Tetragonal Hg2GePbP4 from first principles

This crystal was built from Zn2GeSiP4 (I-4) by replacing Si by Pb, then replacing Zn by Hg.

The geometry is from r2SCAN (VASP, 500 eV cutoff) under symmetry constraints. Values from the machine-learned potential SevenNet-0 follow a separate relaxation.

Computing times, on virtual CPUs of a shared AMD EPYC server
Method | k-points | One run
r2SCAN (VASP) | 10×10×10 | not given
r2SCAN (GPAW) | 10×10×10 | 16 min on 8 CPUs
SevenNet-0 | n/a | under 1 s on 1 CPU
One run is the wall time to compute the 8-atom cell from scratch, at fixed geometry with those k-points, plus any analysis of its bands, orbitals and charges, which differs between methods.

The formation energy's elemental references include orthorhombic P.

data_Hg2GePbP4
_symmetry_space_group_name_H-M 'I-4'
_symmetry_Int_Tables_number 82
_cell_length_a 5.856
_cell_length_b 5.856
_cell_length_c 11.5
_cell_angle_alpha 90
_cell_angle_beta 90
_cell_angle_gamma 90
loop_
_atom_site_label
_atom_site_fract_x
_atom_site_fract_y
_atom_site_fract_z
Pb1 0 0.5 0.25
P1 0.2384 0.2277 0.3841
Hg1 0 0 0
Hg2 0.5 0 0.25
Ge1 0 0 0.5

Hg has 4 P at 2.55 to 2.58 Å; Ge has 4 P at 2.35 Å.

Method | Formation energy (eV/atom) | Volume per atom (Å³) | Bulk modulus (GPa)
r2SCAN | 0.092 | 24.65 | n/a
SevenNet-0 | 0.146 | 25.99 | 55

It has no band gap in r2SCAN.

At 0 K, SevenNet-0 finds no imaginary vibration in a supercell of 64 atoms. In r2SCAN it is unstable against its elements.